Computed properties of Eu2In6Cd (P-3m1)

Eu2In6Cd was derived from Sr2In6Sn (P-3m1) by replacing Sn by Si, then replacing Si by Cd, then replacing Sr by Eu.

How was it computed?
PBEsol: plane-wave DFT (our DFT code), gave the structure
HSE06: hybrid DFT (our DFT code), relaxed for itself
MACE-MPA-0: machine-learned potential, relaxed for itself

Computing times, on virtual CPUs of a shared AMD EPYC server
Method | k-points | One run
PBEsol (our DFT code) | 6×6×5 | 78 s on 1 CPU
r2SCAN (our DFT code) | 6×6×5 | 98 s on 1 CPU
HSE06 (our DFT code) | 6×6×5 | 1.8 min on 16 CPUs
MACE-MPA-0 | n/a | under 1 s on 1 CPU
One run is the wall time to compute the 9-atom cell from scratch, at fixed geometry with those k-points, plus any analysis of its bands, orbitals and charges, which differs between methods.

PBEsol: Without U the 4f levels lie too near the Fermi level. HSE06: An open 4f shell can settle in one of several states, which need not be the lowest. HSE06 tends to make a metal's bands too wide and its moments too large, so a GGA is often nearer to measurement. Bulk Eu2In6Cd was computed with parallel spins. At its relaxed geometry under PBEsol, the lower of two antiparallel starts ends within 15 meV per magnetic atom, so the true order is left open.

Where are the atoms?
The crystal is trigonal (P-3m1). Its primitive cell in POSCAR format:
Eu2In6Cd
1.0
6.4633 0 0
-3.2316 5.5974 0
0 0 6.3994
Eu In Cd
2 6 1
Direct
0.3333 0.6667 0.1408
0.6667 0.3333 0.8592
0.1775 0.8225 0.6743
0.8225 0.1775 0.3257
0.1775 0.3551 0.6743
0.8225 0.6449 0.3257
0.6449 0.8225 0.6743
0.3551 0.1775 0.3257
0 0 0

What does the calculation predict?
Property | Method and value
Formation energy (eV/atom) | PBEsol gives −0.370, HSE06 gives −0.380, MACE-MPA-0 gives −0.326
Spin moment per atom (μB) | PBEsol gives 1.56, HSE06 gives 1.60
Volume per atom (Å³) | PBEsol gives 25.72, HSE06 gives 27.63, MACE-MPA-0 gives 27.62
Bulk modulus (GPa) | PBEsol gives 49, MACE-MPA-0 gives 38

It has no band gap in PBEsol, and the states at the Fermi level are mainly Eu f. It has none in HSE06 either. OFR2 in the program VASP has no result, as it failed a test of convergence.

What is known of its stability?
At 0 K, PBEsol finds no imaginary vibration at the zone centre.